Computed properties of InTaO2 (R-3m)

InTaO2 was modelled from ScNbO2 (R-3m; itself made from TiC by substitution) by replacing Sc by Er, then replacing Er by In, then replacing Nb by Ta.

Method
VASP relaxed the cell in PBEsol, with PBE PAW potentials (O, In_d, Ta_pv), a 520 eV cutoff, Gaussian smearing of 0.1 eV. A copy was also relaxed with the machine-learned potential PET-OMAD-S.

Computing times, on virtual CPUs of a shared server
Method | k-points | One run
PBEsol (VASP) | 14×14×14 | 3 min on 1 CPU
PET-OMAD-S | n/a | under 1 s on 1 CPU
One run is the wall time to compute the 4-atom cell from scratch, at fixed geometry with those k-points, plus any analysis of its bands, orbitals and charges, which differs between methods.

A machine-learned potential finds that this structure, once disturbed, distorts and gains at least 50 meV per atom. The density of states is a broadened average over interpolated bands, and can be 20% or more from the value at the Fermi level itself. In a related crystal, the mean Fermi velocity still moved on a denser k-mesh. The Fermi velocity is from interpolated bands, which at times puts it 10 to 20% too low.

Properties
Property | Method and value
Formation energy (eV/atom) | PBEsol gives −1.705
Volume per atom (Å³) | PBEsol gives 15.11, PET-OMAD-S gives 16.32
Density of states at E_F (states/eV per atom) | PBEsol gives 0.44
Mean Fermi velocity (10⁵ m/s) | PBEsol gives 6.1

It has no band gap in PBEsol, and the states at the Fermi level are mainly Ta d and O p. Local-orbital PBE in the program CP2K disagrees on the volume per atom, giving 17.65 Å³.

Stability
At 0 K, PET-OMAD-S finds almost no stiffness against one strain.

Structure
{"space_group": "R-3m (No. 166, hexagonal axes)", "abc_angstrom": [2.995, 2.995, 23.338], "angles": [90, 90, 120], "sites": [["O", "6c", 0, 0, 0.2176], ["In", "3a", 0, 0, 0], ["Ta", "3b", 0, 0, 0.5]]}